Relaxed structures: WMo3N4

Shear strain was applied to WMo3N4 between [100] and [010]. The strain is the decrease of the right angle between them, in hundredths of a radian. Indices refer to the conventional cell of the ordered crystal (C2/m). On the hexagonal axes of the simpler crystal in which Mo and W aren't told apart, [010] is of the type <11-20> and [100] is of the type <10-12>. Only the atoms relaxed in the strained cells.

WMo3N4 (C2/m), +2.25% shear strain between [100] and [010], relaxed in r2SCAN:
{"group": "P-1", "cell": {"a": 2.848, "b": 4.943, "c": 6.324, "alpha": 112.69, "beta": 101.72, "gamma": 90.51}, "sites": [["Mo", "1a", 0, 0, 0], ["Mo", "2i", 0.252, 0.232, 0.4979], ["N", "2i", 0.1231, 0.7846, 0.2446], ["N", "2i", 0.3703, 0.702, 0.7454], ["W", "1e", 0.5, 0.5, 0]]}

WMo3N4 (C2/m), +2.25% shear strain between [100] and [010], relaxed in PBE:
{"group": "P-1", "cell": {"a": 2.86, "b": 4.952, "c": 6.349, "alpha": 112.76, "beta": 101.72, "gamma": 90.51}, "sites": [["Mo", "1a", 0, 0, 0], ["Mo", "2i", 0.2504, 0.2438, 0.4982], ["N", "2i", 0.1249, 0.7871, 0.2471], ["N", "2i", 0.3725, 0.7045, 0.7491], ["W", "1e", 0.5, 0.5, 0]]}

WMo3N4 (C2/m), +4.5% shear strain between [100] and [010], relaxed in r2SCAN:
{"group": "P-1", "cell": {"a": 2.849, "b": 4.943, "c": 6.293, "alpha": 112.69, "beta": 100.49, "gamma": 91.02}, "sites": [["Mo", "1a", 0, 0, 0], ["Mo", "2i", 0.2554, 0.2337, 0.498], ["N", "2i", 0.1238, 0.7853, 0.2449], ["N", "2i", 0.3684, 0.702, 0.7461], ["W", "1e", 0.5, 0.5, 0]]}

WMo3N4 (C2/m), +4.5% shear strain between [100] and [010], relaxed in PBE:
{"group": "P-1", "cell": {"a": 2.861, "b": 4.952, "c": 6.319, "alpha": 112.76, "beta": 100.49, "gamma": 91.02}, "sites": [["Mo", "1a", 0, 0, 0], ["Mo", "2i", 0.2516, 0.2447, 0.4983], ["N", "2i", 0.1264, 0.7876, 0.2472], ["N", "2i", 0.3707, 0.7043, 0.7495], ["W", "1e", 0.5, 0.5, 0]]}

WMo3N4 (C2/m), +6.75% shear strain between [100] and [010], relaxed in r2SCAN:
{"group": "P-1", "cell": {"a": 2.85, "b": 4.943, "c": 6.264, "alpha": 112.69, "beta": 99.25, "gamma": 91.53}, "sites": [["Mo", "1a", 0, 0, 0], ["Mo", "2i", 0.2603, 0.2335, 0.4984], ["N", "2i", 0.1243, 0.7862, 0.2447], ["N", "2i", 0.3662, 0.7014, 0.7465], ["W", "1e", 0.5, 0.5, 0]]}

WMo3N4 (C2/m), +6.75% shear strain between [100] and [010], relaxed in PBE:
{"group": "P-1", "cell": {"a": 2.861, "b": 4.952, "c": 6.289, "alpha": 112.76, "beta": 99.25, "gamma": 91.53}, "sites": [["Mo", "1a", 0, 0, 0], ["Mo", "2i", 0.2496, 0.2476, 0.4982], ["N", "2i", 0.129, 0.7886, 0.2476], ["N", "2i", 0.37, 0.7042, 0.7505], ["W", "1e", 0.5, 0.5, 0]]}
